Relaxed structures: Sr4Te3

One point defect at a time was put into Sr4Te3: Sr vacancy (6-fold site); Te vacancy (site 2 of 2); Te interstitial. The perfect cell has 28 atoms. Its lattice was held, and the atoms relaxed.

Sr4Te3 (R-3m), relaxed in r2SCAN+D3(BJ):
{"group": "R-3m", "cell": {"a": 4.641, "c": 45.769}, "sites": [["Sr", "6c", 0, 0, 0.1282], ["Sr", "6c", 0, 0, 0.3757], ["Te", "3a", 0, 0, 0], ["Te", "6c", 0, 0, 0.248]]}

A neutral Sr vacancy (6-fold site) in Sr4Te3 (R-3m), 28-atom cell, spin-polarized, relaxed in r2SCAN:
{"group": "R3m", "cell": {"a": 9.345, "c": 46.059}, "sites": [["Sr", "3a", 0, 0, 0.3741], ["Sr", "3a", 0, 0, 0.6261], ["Sr", "3a", 0, 0, 0.8736], ["Sr", "9b", 0.0062, 0.5031, 0.6258], ["Sr", "9b", 0.0068, 0.5034, 0.8731], ["Sr", "9b", 0.167, 0.334, 0.4586], ["Sr", "9b", 0.1705, 0.341, 0.7099], ["Te", "3a", 0, 0, 0.2535], ["Te", "3a", 0, 0, 0.5004], ["Te", "3a", 0, 0, 0.7477], ["Te", "9b", 0.0024, 0.5012, 0.5002], ["Te", "9b", 0.0025, 0.5013, 0.2521], ["Te", "9b", 0.1706, 0.3411, 0.0802]]}

A neutral Sr vacancy (6-fold site) in Sr4Te3 (R-3m), 28-atom cell, spin-polarized, relaxed in PBEsol:
{"group": "R3m", "cell": {"a": 9.196, "c": 45.33}, "sites": [["Sr", "3a", 0, 0, 0.1267], ["Sr", "3a", 0, 0, 0.3736], ["Sr", "3a", 0, 0, 0.8745], ["Sr", "9b", 0.0038, 0.5019, 0.1262], ["Sr", "9b", 0.006, 0.503, 0.3733], ["Sr", "9b", 0.1672, 0.3344, 0.9585], ["Sr", "9b", 0.1707, 0.3414, 0.2092], ["Te", "3a", 0, 0, 0.0002], ["Te", "3a", 0, 0, 0.2473], ["Te", "3a", 0, 0, 0.7529], ["Te", "9b", 0.0006, 0.5003, 0], ["Te", "9b", 0.0025, 0.5013, 0.7522], ["Te", "9b", 0.1689, 0.3378, 0.5808]]}

A neutral Sr vacancy (6-fold site) in Sr4Te3 (R-3m), 28-atom cell, spin-polarized, relaxed in r2SCAN+D3(BJ):
{"group": "R3m", "cell": {"a": 9.282, "c": 45.769}, "sites": [["Sr", "3a", 0, 0, 0.1265], ["Sr", "3a", 0, 0, 0.3736], ["Sr", "3a", 0, 0, 0.626], ["Sr", "9b", 0.0006, 0.5003, 0.8748], ["Sr", "9b", 0.0074, 0.5037, 0.6239], ["Sr", "9b", 0.1698, 0.3397, 0.7071], ["Sr", "9b", 0.1701, 0.3401, 0.46], ["Te", "3a", 0, 0, 0.2524], ["Te", "3a", 0, 0, 0.4996], ["Te", "3a", 0, 0, 0.7462], ["Te", "9b", 0.0061, 0.5031, 0.253], ["Te", "9b", 0.167, 0.334, 0.8333], ["Te", "9b", 0.1677, 0.3355, 0.0812]]}

A neutral Te vacancy (site 2 of 2) in Sr4Te3 (R-3m), 28-atom cell, relaxed in r2SCAN:
{"group": "R3m", "cell": {"a": 9.345, "c": 46.059}, "sites": [["Sr", "3a", 0, 0, 0.1241], ["Sr", "3a", 0, 0, 0.3713], ["Sr", "3a", 0, 0, 0.628], ["Sr", "3a", 0, 0, 0.8756], ["Sr", "9b", 0.001, 0.5005, 0.372], ["Sr", "9b", 0.0013, 0.5006, 0.1245], ["Sr", "9b", 0.0035, 0.5017, 0.8762], ["Sr", "9b", 0.1722, 0.3445, 0.9602], ["Te", "3a", 0, 0, 0.5011], ["Te", "3a", 0, 0, 0.7486], ["Te", "9b", 0.167, 0.3341, 0.5853], ["Te", "9b", 0.1671, 0.3341, 0.0814], ["Te", "9b", 0.1673, 0.3346, 0.8336]]}

A neutral Te vacancy (site 2 of 2) in Sr4Te3 (R-3m), 28-atom cell, relaxed in PBEsol:
{"group": "R3m", "cell": {"a": 9.196, "c": 45.33}, "sites": [["Sr", "3a", 0, 0, 0.1241], ["Sr", "3a", 0, 0, 0.3713], ["Sr", "3a", 0, 0, 0.6282], ["Sr", "3a", 0, 0, 0.8756], ["Sr", "9b", 0.0011, 0.5006, 0.3717], ["Sr", "9b", 0.0014, 0.5007, 0.1245], ["Sr", "9b", 0.0039, 0.5019, 0.8762], ["Sr", "9b", 0.1731, 0.3463, 0.9604], ["Te", "3a", 0, 0, 0.5013], ["Te", "3a", 0, 0, 0.7483], ["Te", "9b", 0.167, 0.334, 0.0811], ["Te", "9b", 0.1672, 0.3344, 0.5856], ["Te", "9b", 0.1673, 0.3346, 0.8336]]}

A neutral Te vacancy (site 2 of 2) in Sr4Te3 (R-3m), 28-atom cell, relaxed in r2SCAN+D3(BJ):
{"group": "R3m", "cell": {"a": 9.282, "c": 45.769}, "sites": [["Sr", "3a", 0, 0, 0.1244], ["Sr", "3a", 0, 0, 0.3717], ["Sr", "3a", 0, 0, 0.6289], ["Sr", "3a", 0, 0, 0.876], ["Sr", "9b", 0.0122, 0.5061, 0.3729], ["Sr", "9b", 0.1672, 0.3344, 0.9617], ["Sr", "9b", 0.1674, 0.3349, 0.2088], ["Sr", "9b", 0.1689, 0.3379, 0.457], ["Te", "3a", 0, 0, 0.2515], ["Te", "3a", 0, 0, 0.4988], ["Te", "9b", 0.0008, 0.5004, 0.2521], ["Te", "9b", 0.0008, 0.5004, 0.7479], ["Te", "9b", 0.0013, 0.5006, 0.4998]]}

A neutral Te interstitial in Sr4Te3 (R-3m), 28-atom cell, spin-polarized, relaxed in r2SCAN:
{"group": "R-3m", "cell": {"a": 9.345, "c": 46.059}, "sites": [["Sr", "6c", 0, 0, 0.1281], ["Sr", "6c", 0, 0, 0.376], ["Sr", "18h", 0.0014, 0.5007, 0.6244], ["Sr", "18h", 0.0084, 0.5042, 0.8728], ["Te", "3a", 0, 0, 0], ["Te", "3b", 0, 0, 0.5], ["Te", "6c", 0, 0, 0.2496], ["Te", "9e", 0, 0.5, 0], ["Te", "18h", 0.001, 0.5005, 0.7521]]}

A neutral Te interstitial in Sr4Te3 (R-3m), 28-atom cell, spin-polarized, relaxed in PBEsol (doubtful):
{"group": "R-3m", "cell": {"a": 9.196, "c": 45.33}, "sites": [["Sr", "6c", 0, 0, 0.1243], ["Sr", "6c", 0, 0, 0.3722], ["Sr", "18h", 0.0013, 0.5007, 0.1247], ["Sr", "18h", 0.0066, 0.5033, 0.3734], ["Te", "3a", 0, 0, 0], ["Te", "3b", 0, 0, 0.5], ["Te", "6c", 0, 0, 0.2505], ["Te", "9d", 0, 0.5, 0.5], ["Te", "18h", 0.0014, 0.5007, 0.2521]]}

A neutral Te interstitial in Sr4Te3 (R-3m), 28-atom cell, spin-polarized, relaxed in r2SCAN+D3(BJ):
{"group": "R-3m", "cell": {"a": 9.282, "c": 45.769}, "sites": [["Sr", "6c", 0, 0, 0.1284], ["Sr", "6c", 0, 0, 0.3761], ["Sr", "18h", 0.0016, 0.5008, 0.6244], ["Sr", "18h", 0.0095, 0.5048, 0.8726], ["Te", "3a", 0, 0, 0], ["Te", "3b", 0, 0, 0.5], ["Te", "6c", 0, 0, 0.2497], ["Te", "9e", 0, 0.5, 0], ["Te", "18h", 0.001, 0.5005, 0.7522]]}
